Relaxed structures: SrYAl4

In SrYAl4, every Al atom was replaced by Si or Pb. Each began in the structure of SrYAl4, and the atoms and the lattice relaxed within its symmetry.

SrYAl4 (I-4m2), relaxed in WC (GPAW):
{"group": "I-4m2", "cell": {"a": 4.312, "c": 15.619}, "sites": [["Al", "4e", 0, 0, 0.4148], ["Al", "4f", 0, 0.5, 0.6703], ["Sr", "2a", 0, 0, 0], ["Y", "2c", 0, 0.5, 0.25]]}

SrYAl4 (I-4m2), relaxed in MS-B86bl (VASP):
{"group": "I-4m2", "cell": {"a": 4.38, "c": 15.736}, "sites": [["Al", "4e", 0, 0, 0.4145], ["Al", "4f", 0, 0.5, 0.67], ["Sr", "2a", 0, 0, 0], ["Y", "2c", 0, 0.5, 0.25]]}

SrYAl4 (I-4m2), relaxed in HISS (our DFT code):
{"group": "I-4m2", "cell": {"a": 4.358, "c": 15.614}, "sites": [["Al", "4e", 0, 0, 0.4145], ["Al", "4f", 0, 0.5, 0.6699], ["Sr", "2a", 0, 0, 0], ["Y", "2c", 0, 0.5, 0.25]]}

SrYAl4 (I-4m2), relaxed in optB88-vdW (CP2K):
{"group": "I-4m2", "cell": {"a": 4.368, "c": 15.639}, "sites": [["Al", "4e", 0, 0, 0.4143], ["Al", "4f", 0, 0.5, 0.6701], ["Sr", "2a", 0, 0, 0], ["Y", "2c", 0, 0.5, 0.25]]}

SrYSi4 (I-4m2), relaxed in PBEsol (our DFT code):
{"group": "I-4m2", "cell": {"a": 4.287, "c": 13.361}, "sites": [["Si", "4e", 0, 0, 0.4113], ["Si", "4f", 0, 0.5, 0.6656], ["Sr", "2a", 0, 0, 0], ["Y", "2c", 0, 0.5, 0.25]]}

SrYSi4 (I-4m2), relaxed in WC (GPAW):
{"group": "I-4m2", "cell": {"a": 4.302, "c": 13.368}, "sites": [["Si", "4e", 0, 0, 0.411], ["Si", "4f", 0, 0.5, 0.6656], ["Sr", "2a", 0, 0, 0], ["Y", "2c", 0, 0.5, 0.25]]}

SrYSi4 (I-4m2), relaxed in r2SCAN+SOC (our DFT code):
{"group": "I-4m2", "cell": {"a": 4.359, "c": 13.363}, "sites": [["Si", "4e", 0, 0, 0.4107], ["Si", "4f", 0, 0.5, 0.6656], ["Sr", "2a", 0, 0, 0], ["Y", "2c", 0, 0.5, 0.25]]}

SrYSi4 (I-4m2), relaxed in MS-B86bl (VASP):
{"group": "I-4m2", "cell": {"a": 4.374, "c": 13.382}, "sites": [["Si", "4e", 0, 0, 0.4106], ["Si", "4f", 0, 0.5, 0.6655], ["Sr", "2a", 0, 0, 0], ["Y", "2c", 0, 0.5, 0.25]]}

SrYSi4 (I-4m2), relaxed in HSE06 (our DFT code):
{"group": "I-4m2", "cell": {"a": 4.365, "c": 13.287}, "sites": [["Si", "4e", 0, 0, 0.4105], ["Si", "4f", 0, 0.5, 0.6652], ["Sr", "2a", 0, 0, 0], ["Y", "2c", 0, 0.5, 0.25]]}

SrYSi4 (I-4m2), relaxed in optB88-vdW (CP2K):
{"group": "I-4m2", "cell": {"a": 4.37, "c": 13.358}, "sites": [["Si", "4e", 0, 0, 0.4105], ["Si", "4f", 0, 0.5, 0.6656], ["Sr", "2a", 0, 0, 0], ["Y", "2c", 0, 0.5, 0.25]]}

SrYPb4 (I-4m2), unstable to distortion according to a learned potential, relaxed in PBEsol (our DFT code):
{"group": "I-4m2", "cell": {"a": 4.359, "c": 20.42}, "sites": [["Pb", "4e", 0, 0, 0.4212], ["Pb", "4f", 0, 0.5, 0.6772], ["Sr", "2a", 0, 0, 0], ["Y", "2c", 0, 0.5, 0.25]]}

SrYPb4 (I-4m2), unstable to distortion according to a learned potential, relaxed in WC (GPAW):
{"group": "I-4m2", "cell": {"a": 4.355, "c": 20.412}, "sites": [["Pb", "4e", 0, 0, 0.421], ["Pb", "4f", 0, 0.5, 0.6772], ["Sr", "2a", 0, 0, 0], ["Y", "2c", 0, 0.5, 0.25]]}

SrYPb4 (I-4m2), unstable to distortion according to a learned potential, relaxed in r2SCAN+SOC (our DFT code):
{"group": "I-4m2", "cell": {"a": 4.389, "c": 20.654}, "sites": [["Pb", "4e", 0, 0, 0.4211], ["Pb", "4f", 0, 0.5, 0.6775], ["Sr", "2a", 0, 0, 0], ["Y", "2c", 0, 0.5, 0.25]]}

SrYPb4 (I-4m2), unstable to distortion according to a learned potential, relaxed in MS-B86bl (VASP):
{"group": "I-4m2", "cell": {"a": 4.461, "c": 20.33}, "sites": [["Pb", "4e", 0, 0, 0.4209], ["Pb", "4f", 0, 0.5, 0.6766], ["Sr", "2a", 0, 0, 0], ["Y", "2c", 0, 0.5, 0.25]]}

SrYPb4 (I-4m2), unstable to distortion according to a learned potential, relaxed in HISS (our DFT code):
{"group": "I-4m2", "cell": {"a": 4.42, "c": 20.401}, "sites": [["Pb", "4e", 0, 0, 0.4199], ["Pb", "4f", 0, 0.5, 0.6766], ["Sr", "2a", 0, 0, 0], ["Y", "2c", 0, 0.5, 0.25]]}

SrYPb4 (I-4m2), unstable to distortion according to a learned potential, relaxed in HSE06 (our DFT code):
{"group": "I-4m2", "cell": {"a": 4.407, "c": 20.654}, "sites": [["Pb", "4e", 0, 0, 0.4199], ["Pb", "4f", 0, 0.5, 0.6771], ["Sr", "2a", 0, 0, 0], ["Y", "2c", 0, 0.5, 0.25]]}

SrYPb4 (I-4m2), unstable to distortion according to a learned potential, relaxed in optB88-vdW (CP2K) (doubtful: it relaxed to a cell whose proportions differ from the given one's by over 8%):
{"group": "I-4m2", "cell": {"a": 4.323, "c": 22.601}, "sites": [["Pb", "4e", 0, 0, 0.4186], ["Pb", "4f", 0, 0.5, 0.6799], ["Sr", "2a", 0, 0, 0], ["Y", "2c", 0, 0.5, 0.25]]}

SrYSi4 (I-4m2), held on the lattice of SrYAl4, relaxed in r2SCAN (our DFT code):
{"group": "I-4m2", "cell": {"a": 4.369, "c": 15.629}, "sites": [["Si", "4e", 0, 0, 0.3944], ["Si", "4f", 0, 0.5, 0.6747], ["Sr", "2a", 0, 0, 0], ["Y", "2c", 0, 0.5, 0.25]]}

SrYSi4 (I-4m2), held on the lattice of SrYAl4, relaxed in PBEsol (our DFT code):
{"group": "I-4m2", "cell": {"a": 4.301, "c": 15.63}, "sites": [["Si", "4e", 0, 0, 0.4004], ["Si", "4f", 0, 0.5, 0.6743], ["Sr", "2a", 0, 0, 0], ["Y", "2c", 0, 0.5, 0.25]]}

SrYSi4 (I-4m2), held on the lattice of SrYAl4, relaxed in WC (GPAW):
{"group": "I-4m2", "cell": {"a": 4.312, "c": 15.619}, "sites": [["Si", "4e", 0, 0, 0.3997], ["Si", "4f", 0, 0.5, 0.6743], ["Sr", "2a", 0, 0, 0], ["Y", "2c", 0, 0.5, 0.25]]}

SrYSi4 (I-4m2), held on the lattice of SrYAl4, relaxed in r2SCAN+SOC (our DFT code):
{"group": "I-4m2", "cell": {"a": 4.367, "c": 15.634}, "sites": [["Si", "4e", 0, 0, 0.3943], ["Si", "4f", 0, 0.5, 0.6748], ["Sr", "2a", 0, 0, 0], ["Y", "2c", 0, 0.5, 0.25]]}

SrYSi4 (I-4m2), held on the lattice of SrYAl4, relaxed in MS-B86bl (VASP):
{"group": "I-4m2", "cell": {"a": 4.38, "c": 15.735}, "sites": [["Si", "4e", 0, 0, 0.3942], ["Si", "4f", 0, 0.5, 0.6754], ["Sr", "2a", 0, 0, 0], ["Y", "2c", 0, 0.5, 0.25]]}

SrYSi4 (I-4m2), held on the lattice of SrYAl4, relaxed in HSE06 (our DFT code):
{"group": "I-4m2", "cell": {"a": 4.359, "c": 15.642}, "sites": [["Si", "4e", 0, 0, 0.3975], ["Si", "4f", 0, 0.5, 0.6749], ["Sr", "2a", 0, 0, 0], ["Y", "2c", 0, 0.5, 0.25]]}

SrYSi4 (I-4m2), held on the lattice of SrYAl4, relaxed in optB88-vdW (CP2K):
{"group": "I-4m2", "cell": {"a": 4.368, "c": 15.639}, "sites": [["Si", "4e", 0, 0, 0.398], ["Si", "4f", 0, 0.5, 0.6747], ["Sr", "2a", 0, 0, 0], ["Y", "2c", 0, 0.5, 0.25]]}
